Relaxed structures: CrAl4

In CrAl4, every Al atom was replaced by Ge, In, Sn or Pb. Each began in the structure of CrAl4, and the atoms and the lattice relaxed within its symmetry.

CrAl4 (Im-3m), relaxed in AM05 (VASP):
{"group": "Im-3m", "cell": {"a": 5.638}, "sites": [["Al", "8c", 0.25, 0.25, 0.25], ["Cr", "2a", 0, 0, 0]]}

CrAl4 (Im-3m), relaxed in GAM (VASP):
{"group": "Im-3m", "cell": {"a": 5.611}, "sites": [["Al", "8c", 0.25, 0.25, 0.25], ["Cr", "2a", 0, 0, 0]]}

CrAl4 (Im-3m), relaxed in LDA (CP2K):
{"group": "Im-3m", "cell": {"a": 5.581}, "sites": [["Al", "8c", 0.25, 0.25, 0.25], ["Cr", "2a", 0, 0, 0]]}

CrGe4 (Im-3m), spin-polarized, unstable to distortion according to a learned potential, relaxed in PBEsol (our DFT code):
{"group": "Im-3m", "cell": {"a": 5.615}, "sites": [["Cr", "2a", 0, 0, 0], ["Ge", "8c", 0.25, 0.25, 0.25]]}

CrGe4 (Im-3m), spin-polarized, unstable to distortion according to a learned potential, relaxed in AM05 (VASP):
{"group": "Im-3m", "cell": {"a": 5.616}, "sites": [["Cr", "2a", 0, 0, 0], ["Ge", "8c", 0.25, 0.25, 0.25]]}

CrGe4 (Im-3m), spin-polarized, unstable to distortion according to a learned potential, relaxed in GAM (VASP):
{"group": "Im-3m", "cell": {"a": 5.776}, "sites": [["Cr", "2a", 0, 0, 0], ["Ge", "8c", 0.25, 0.25, 0.25]]}

CrGe4 (Im-3m), spin-polarized, unstable to distortion according to a learned potential, relaxed in HSE06 (our DFT code):
{"group": "Im-3m", "cell": {"a": 5.714}, "sites": [["Cr", "2a", 0, 0, 0], ["Ge", "8c", 0.25, 0.25, 0.25]]}

CrGe4 (Im-3m), spin-polarized, unstable to distortion according to a learned potential, relaxed in HISS (our DFT code):
{"group": "Im-3m", "cell": {"a": 5.719}, "sites": [["Cr", "2a", 0, 0, 0], ["Ge", "8c", 0.25, 0.25, 0.25]]}

CrGe4 (Im-3m), spin-polarized, unstable to distortion according to a learned potential, relaxed in LDA (CP2K):
{"group": "Im-3m", "cell": {"a": 5.556}, "sites": [["Cr", "2a", 0, 0, 0], ["Ge", "8c", 0.25, 0.25, 0.25]]}

CrIn4 (Im-3m), relaxed in r2SCAN (our DFT code):
{"group": "Im-3m", "cell": {"a": 6.184}, "sites": [["Cr", "2a", 0, 0, 0], ["In", "8c", 0.25, 0.25, 0.25]]}

CrIn4 (Im-3m), relaxed in PBEsol (our DFT code):
{"group": "Im-3m", "cell": {"a": 6.14}, "sites": [["Cr", "2a", 0, 0, 0], ["In", "8c", 0.25, 0.25, 0.25]]}

CrIn4 (Im-3m), relaxed in AM05 (VASP):
{"group": "Im-3m", "cell": {"a": 6.143}, "sites": [["Cr", "2a", 0, 0, 0], ["In", "8c", 0.25, 0.25, 0.25]]}

CrIn4 (Im-3m), relaxed in GAM (VASP):
{"group": "Im-3m", "cell": {"a": 6.341}, "sites": [["Cr", "2a", 0, 0, 0], ["In", "8c", 0.25, 0.25, 0.25]]}

CrIn4 (Im-3m), relaxed in HSE06 (our DFT code):
{"group": "Im-3m", "cell": {"a": 6.165}, "sites": [["Cr", "2a", 0, 0, 0], ["In", "8c", 0.25, 0.25, 0.25]]}

CrIn4 (Im-3m), relaxed in HISS (our DFT code):
{"group": "Im-3m", "cell": {"a": 6.126}, "sites": [["Cr", "2a", 0, 0, 0], ["In", "8c", 0.25, 0.25, 0.25]]}

CrIn4 (Im-3m), relaxed in LDA (CP2K):
{"group": "Im-3m", "cell": {"a": 6.086}, "sites": [["Cr", "2a", 0, 0, 0], ["In", "8c", 0.25, 0.25, 0.25]]}

CrSn4 (Im-3m), spin-polarized, relaxed in PBEsol (our DFT code):
{"group": "Im-3m", "cell": {"a": 6.247}, "sites": [["Cr", "2a", 0, 0, 0], ["Sn", "8c", 0.25, 0.25, 0.25]]}

CrSn4 (Im-3m), spin-polarized, relaxed in AM05 (VASP):
{"group": "Im-3m", "cell": {"a": 6.243}, "sites": [["Cr", "2a", 0, 0, 0], ["Sn", "8c", 0.25, 0.25, 0.25]]}

CrSn4 (Im-3m), spin-polarized, relaxed in GAM (VASP):
{"group": "Im-3m", "cell": {"a": 6.532}, "sites": [["Cr", "2a", 0, 0, 0], ["Sn", "8c", 0.25, 0.25, 0.25]]}

CrSn4 (Im-3m), spin-polarized, relaxed in HSE06 (our DFT code):
{"group": "Im-3m", "cell": {"a": 6.379}, "sites": [["Cr", "2a", 0, 0, 0], ["Sn", "8c", 0.25, 0.25, 0.25]]}

CrSn4 (Im-3m), spin-polarized, relaxed in HISS (our DFT code):
{"group": "Im-3m", "cell": {"a": 6.378}, "sites": [["Cr", "2a", 0, 0, 0], ["Sn", "8c", 0.25, 0.25, 0.25]]}

CrSn4 (Im-3m), spin-polarized, relaxed in LDA (CP2K):
{"group": "Im-3m", "cell": {"a": 6.173}, "sites": [["Cr", "2a", 0, 0, 0], ["Sn", "8c", 0.25, 0.25, 0.25]]}

CrPb4 (Im-3m), spin-polarized, not the ground state, relaxed in PBEsol (our DFT code):
{"group": "Im-3m", "cell": {"a": 6.571}, "sites": [["Cr", "2a", 0, 0, 0], ["Pb", "8c", 0.25, 0.25, 0.25]]}

CrPb4 (Im-3m), spin-polarized, not the ground state, relaxed in AM05 (VASP):
{"group": "Im-3m", "cell": {"a": 6.575}, "sites": [["Cr", "2a", 0, 0, 0], ["Pb", "8c", 0.25, 0.25, 0.25]]}

CrPb4 (Im-3m), spin-polarized, not the ground state, relaxed in GAM (VASP):
{"group": "Im-3m", "cell": {"a": 7.028}, "sites": [["Cr", "2a", 0, 0, 0], ["Pb", "8c", 0.25, 0.25, 0.25]]}

CrPb4 (Im-3m), spin-polarized, not the ground state, relaxed in HSE06 (our DFT code):
{"group": "Im-3m", "cell": {"a": 6.709}, "sites": [["Cr", "2a", 0, 0, 0], ["Pb", "8c", 0.25, 0.25, 0.25]]}

CrPb4 (Im-3m), spin-polarized, not the ground state, relaxed in HISS (our DFT code):
{"group": "Im-3m", "cell": {"a": 6.708}, "sites": [["Cr", "2a", 0, 0, 0], ["Pb", "8c", 0.25, 0.25, 0.25]]}

CrPb4 (Im-3m), spin-polarized, not the ground state, relaxed in LDA (CP2K):
{"group": "Im-3m", "cell": {"a": 6.429}, "sites": [["Cr", "2a", 0, 0, 0], ["Pb", "8c", 0.25, 0.25, 0.25]]}

CrSn4 (Im-3m), held on the lattice of CrAl4, spin-polarized, relaxed in r2SCAN (our DFT code):
{"group": "Im-3m", "cell": {"a": 5.663}, "sites": [["Cr", "2a", 0, 0, 0], ["Sn", "8c", 0.25, 0.25, 0.25]]}

CrSn4 (Im-3m), held on the lattice of CrAl4, spin-polarized, relaxed in PBEsol (our DFT code):
{"group": "Im-3m", "cell": {"a": 5.642}, "sites": [["Cr", "2a", 0, 0, 0], ["Sn", "8c", 0.25, 0.25, 0.25]]}

CrSn4 (Im-3m), held on the lattice of CrAl4, spin-polarized, relaxed in AM05 (VASP):
{"group": "Im-3m", "cell": {"a": 5.639}, "sites": [["Cr", "2a", 0, 0, 0], ["Sn", "8c", 0.25, 0.25, 0.25]]}

CrSn4 (Im-3m), held on the lattice of CrAl4, spin-polarized, relaxed in GAM (VASP):
{"group": "Im-3m", "cell": {"a": 5.611}, "sites": [["Cr", "2a", 0, 0, 0], ["Sn", "8c", 0.25, 0.25, 0.25]]}

CrSn4 (Im-3m), held on the lattice of CrAl4, spin-polarized, relaxed in HSE06 (our DFT code):
{"group": "Im-3m", "cell": {"a": 5.631}, "sites": [["Cr", "2a", 0, 0, 0], ["Sn", "8c", 0.25, 0.25, 0.25]]}

CrSn4 (Im-3m), held on the lattice of CrAl4, spin-polarized, relaxed in HISS (our DFT code):
{"group": "Im-3m", "cell": {"a": 5.605}, "sites": [["Cr", "2a", 0, 0, 0], ["Sn", "8c", 0.25, 0.25, 0.25]]}

CrSn4 (Im-3m), held on the lattice of CrAl4, spin-polarized, relaxed in LDA (CP2K):
{"group": "Im-3m", "cell": {"a": 5.581}, "sites": [["Cr", "2a", 0, 0, 0], ["Sn", "8c", 0.25, 0.25, 0.25]]}
